Computed properties of Ta2AgCu5 (P4/mmm)

Ta2AgCu5 was derived from Ta2AgAl5 (P4/mmm; itself made from W2CuAl5 by substitution) by replacing Al by Cu.

Structure relaxed by r2SCAN in a DFT program. Relaxed separately: the hybrid HSE06, PBEsol and the machine-learned potential SevenNet-0.

Computing times, on virtual CPUs of a shared AMD EPYC server
Method | k-points | One run
r2SCAN | 10×10×5 | 68 s on 1 CPU
PBEsol | 10×10×5 | 50 s on 1 CPU
r2SCAN+rVV10+SOC | 10×10×5 | 75 s on 2 CPUs
HSE06 | 8×8×4 | 53 s on 6 CPUs
SevenNet-0 | n/a | under 1 s on 1 CPU
One run is the wall time to compute the 8-atom cell from scratch, at fixed geometry with those k-points, plus any analysis of its bands, orbitals and charges, which differs between methods.

The cell's proportions changed by 56% as it relaxed. A machine-learned potential finds that this structure, once disturbed, distorts and gains at least 6 meV per atom. HSE06 tends to make a metal's bands too wide and its moments too large, so a GGA is often nearer to measurement. The density of states is a broadened average over interpolated bands, and can be 20% or more from the value at the Fermi level itself.

The crystal is tetragonal (P4/mmm). Its primitive cell in POSCAR format:
Ta2AgCu5
1.0
4.2597 0 0
0 4.2597 0
0 0 6.0095
Cu Ag Ta
5 1 2
Direct
0 0.5 0.2394
0.5 0 0.7606
0.5 0 0.2394
0 0.5 0.7606
0.5 0.5 0
0 0 0.5
0 0 0
0.5 0.5 0.5

At 0 K, PBEsol finds it unstable, with imaginary vibration at the zone centre (down to 30i cm⁻¹). In r2SCAN it is unstable against its elements.

Property | r2SCAN | HSE06 | PBEsol | SevenNet-0
Formation energy (eV/atom) | 0.181 | 0.232 | 0.149 | 0.138
Volume per atom (Å³) | 13.63 | 13.83 | 13.46 | 13.95
Bulk modulus (GPa) | n/a | n/a | 191 | 193
Density of states at E_F (states/eV per atom) | 0.35 | 0.26 | 0.36 | n/a
Shear modulus (GPa) | n/a | n/a | 60 | 49
Debye temperature from elasticity (K) | n/a | n/a | 313 | 287
Highest phonon at Γ (cm⁻¹) | n/a | n/a | 239 | 220

It has no band gap in r2SCAN, and the states at the Fermi level are mainly Ta d and Cu d. It has none in HSE06 either.